Relaxed structures: MnCo5Ga2

Films of MnCo5Ga2 with (100) faces were cut to different thicknesses. Each has the bulk's composition, and bare surfaces. Indices refer to the conventional cell of the ordered crystal (I4/mmm). On the tetragonal axes of the simpler crystal in which Mn and Co aren't told apart, (100) is of the type {110}. The in-plane lattice was held at the bulk's, and all atoms relaxed.

MnCo5Ga2 (I4/mmm), spin-polarized, relaxed in r2SCAN:
{"group": "I4/mmm", "cell": {"a": 4.062, "c": 11.265}, "sites": [["Co", "2b", 0, 0, 0.5], ["Co", "8g", 0, 0.5, 0.1213], ["Ga", "4e", 0, 0, 0.2493], ["Mn", "2a", 0, 0, 0]]}

The (100) surface of MnCo5Ga2 (I4/mmm), 4.0 Å film, spin-polarized, relaxed in PBEsol:
16
Lattice="11.2109 0 0 0 4.0028 0 0 0 15.0013" pbc="T T F"
Ga 2.717 2.001 6.14
Ga 8.494 2.001 6.14
Mn 5.605 2.001 6.297
Co 1.349 0 6.737
Co 3.989 0 6.657
Co 7.222 0 6.657
Co 9.862 0 6.737
Co 0 2.001 6.765
Co 5.605 0 8.236
Co 1.616 2.001 8.344
Co 4.256 2.001 8.264
Co 6.954 2.001 8.264
Co 9.595 2.001 8.344
Mn 0 0 8.704
Ga 2.888 0 8.861
Ga 8.323 0 8.861

The (100) surface of MnCo5Ga2 (I4/mmm), 4.0 Å film, spin-polarized, relaxed in r2SCAN:
16
Lattice="11.2659 0 0 0 4.062 0 0 0 15.0013" pbc="T T F"
Ga 2.73 2.031 6.072
Mn 5.633 2.031 6.143
Ga 8.536 2.031 6.072
Co 3.966 0 6.688
Co 7.3 0 6.688
Co 0 2.031 6.681
Co 1.348 0 6.779
Co 9.918 0 6.779
Co 4.285 2.031 8.222
Co 6.981 2.031 8.222
Co 5.633 0 8.32
Co 1.667 2.031 8.313
Co 9.599 2.031 8.313
Mn 0 0 8.858
Ga 2.903 0 8.93
Ga 8.363 0 8.93

The (100) surface of MnCo5Ga2 (I4/mmm), 6.0 Å film, spin-polarized, relaxed in PBEsol:
24
Lattice="11.2109 0 0 0 4.0028 0 0 0 17.0025" pbc="T T F"
Ga 2.795 2.001 6.246
Ga 8.416 2.001 6.246
Mn 5.605 2.001 6.482
Co 1.354 0 6.56
Co 4.177 0 6.628
Co 7.034 0 6.628
Co 9.857 0 6.56
Co 0 2.001 6.61
Mn 0 0 8.501
Ga 2.773 0 8.501
Co 5.605 0 8.501
Ga 8.438 0 8.501
Co 1.395 2.001 8.501
Co 4.231 2.001 8.501
Co 6.98 2.001 8.501
Co 9.816 2.001 8.501
Co 1.354 0 10.442
Co 4.177 0 10.375
Co 7.034 0 10.375
Co 9.857 0 10.442
Co 0 2.001 10.393
Mn 5.605 2.001 10.521
Ga 2.795 2.001 10.756
Ga 8.416 2.001 10.756

The (100) surface of MnCo5Ga2 (I4/mmm), 6.0 Å film, spin-polarized, relaxed in r2SCAN:
24
Lattice="11.2659 0 0 0 4.062 0 0 0 17.0025" pbc="T T F"
Ga 2.771 2.031 6.252
Ga 8.494 2.031 6.252
Co 1.325 0 6.439
Co 9.941 0 6.439
Mn 5.633 2.031 6.445
Co 4.169 0 6.575
Co 7.097 0 6.575
Co 0 2.031 6.606
Mn 0 0 8.501
Ga 2.755 0 8.501
Co 5.633 0 8.501
Ga 8.511 0 8.501
Co 1.414 2.031 8.501
Co 4.244 2.031 8.501
Co 7.021 2.031 8.501
Co 9.852 2.031 8.501
Co 4.169 0 10.427
Co 7.097 0 10.427
Co 0 2.031 10.397
Co 1.325 0 10.564
Co 9.941 0 10.564
Mn 5.633 2.031 10.557
Ga 2.771 2.031 10.751
Ga 8.494 2.031 10.751

The (100) surface of MnCo5Ga2 (I4/mmm), 8.0 Å film, spin-polarized, relaxed in PBEsol:
32
Lattice="11.2109 0 0 0 4.0028 0 0 0 19.0038" pbc="T T F"
Ga 2.721 2.001 6.257
Ga 8.49 2.001 6.257
Mn 5.605 2.001 6.386
Co 1.338 0 6.616
Co 4.103 0 6.632
Co 7.108 0 6.632
Co 9.873 0 6.616
Co 0 2.001 6.608
Co 5.605 0 8.37
Co 4.245 2.001 8.423
Co 6.966 2.001 8.423
Co 1.343 2.001 8.53
Co 9.868 2.001 8.53
Mn 0 0 8.573
Ga 2.755 0 8.557
Ga 8.456 0 8.557
Ga 2.851 2.001 10.447
Mn 5.605 2.001 10.431
Ga 8.36 2.001 10.447
Co 4.262 0 10.474
Co 6.949 0 10.474
Co 1.361 0 10.581
Co 9.85 0 10.581
Co 0 2.001 10.634
Co 5.605 0 12.396
Co 1.502 2.001 12.372
Co 4.267 2.001 12.387
Co 6.944 2.001 12.387
Co 9.709 2.001 12.372
Mn 0 0 12.617
Ga 2.884 0 12.747
Ga 8.327 0 12.747

The (100) surface of MnCo5Ga2 (I4/mmm), 8.0 Å film, spin-polarized, relaxed in r2SCAN:
32
Lattice="11.2659 0 0 0 4.062 0 0 0 19.0038" pbc="T T F"
Ga 2.726 2.031 6.245
Ga 8.54 2.031 6.245
Mn 5.633 2.031 6.327
Co 1.319 0 6.497
Co 9.947 0 6.497
Co 4.111 0 6.571
Co 7.154 0 6.571
Co 0 2.031 6.609
Co 5.633 0 8.365
Co 4.265 2.031 8.406
Co 7.001 2.031 8.406
Ga 2.764 0 8.545
Ga 8.502 0 8.545
Co 1.365 2.031 8.518
Co 9.901 2.031 8.518
Mn 0 0 8.552
Co 4.268 0 10.486
Co 6.998 0 10.486
Ga 2.869 2.031 10.459
Mn 5.633 2.031 10.452
Ga 8.397 2.031 10.459
Co 1.368 0 10.598
Co 9.898 0 10.598
Co 0 2.031 10.639
Co 5.633 0 12.394
Co 1.522 2.031 12.433
Co 9.744 2.031 12.433
Co 4.314 2.031 12.507
Co 6.952 2.031 12.507
Mn 0 0 12.677
Ga 2.907 0 12.759
Ga 8.359 0 12.759

The (100) surface of MnCo5Ga2 (I4/mmm), 10.0 Å film, spin-polarized, relaxed in PBEsol:
40
Lattice="11.2109 0 0 0 4.0028 0 0 0 21.0051" pbc="T T F"
Ga 2.764 2.001 6.258
Ga 8.447 2.001 6.258
Mn 5.605 2.001 6.431
Co 1.36 0 6.587
Co 4.138 0 6.636
Co 7.073 0 6.636
Co 9.851 0 6.587
Co 0 2.001 6.603
Co 5.605 0 8.415
Mn 0 0 8.494
Ga 2.787 0 8.546
Ga 8.424 0 8.546
Co 1.377 2.001 8.509
Co 4.249 2.001 8.481
Co 6.962 2.001 8.481
Co 9.834 2.001 8.509
Co 1.342 0 10.503
Co 4.276 0 10.503
Co 6.934 0 10.503
Co 9.869 0 10.503
Co 0 2.001 10.503
Ga 2.832 2.001 10.503
Mn 5.605 2.001 10.503
Ga 8.379 2.001 10.503
Mn 0 0 12.511
Ga 2.787 0 12.459
Ga 8.424 0 12.459
Co 1.377 2.001 12.496
Co 4.249 2.001 12.524
Co 6.962 2.001 12.524
Co 9.834 2.001 12.496
Co 5.605 0 12.59
Co 1.36 0 14.418
Co 4.138 0 14.369
Co 7.073 0 14.369
Co 9.851 0 14.418
Co 0 2.001 14.402
Mn 5.605 2.001 14.574
Ga 2.764 2.001 14.747
Ga 8.447 2.001 14.747

The (100) surface of MnCo5Ga2 (I4/mmm), 10.0 Å film, spin-polarized, relaxed in r2SCAN:
40
Lattice="11.2659 0 0 0 4.062 0 0 0 21.0051" pbc="T T F"
Ga 2.759 2.031 6.24
Ga 8.507 2.031 6.24
Co 1.335 0 6.44
Co 9.931 0 6.44
Mn 5.633 2.031 6.356
Co 4.142 0 6.561
Co 7.124 0 6.561
Co 0 2.031 6.586
Co 5.633 0 8.405
Co 4.269 2.031 8.436
Co 6.997 2.031 8.436
Mn 0 0 8.458
Ga 2.796 0 8.521
Ga 8.47 0 8.521
Co 1.387 2.031 8.497
Co 9.879 2.031 8.497
Co 1.352 0 10.503
Co 4.284 0 10.503
Co 6.982 0 10.503
Co 9.914 0 10.503
Co 0 2.031 10.503
Ga 2.865 2.031 10.503
Mn 5.633 2.031 10.503
Ga 8.401 2.031 10.503
Mn 0 0 12.547
Ga 2.796 0 12.485
Ga 8.47 0 12.485
Co 1.387 2.031 12.508
Co 9.879 2.031 12.508
Co 5.633 0 12.6
Co 4.269 2.031 12.569
Co 6.997 2.031 12.569
Co 4.142 0 14.444
Co 7.124 0 14.444
Co 0 2.031 14.419
Co 1.335 0 14.565
Co 9.931 0 14.565
Mn 5.633 2.031 14.649
Ga 2.759 2.031 14.765
Ga 8.507 2.031 14.765
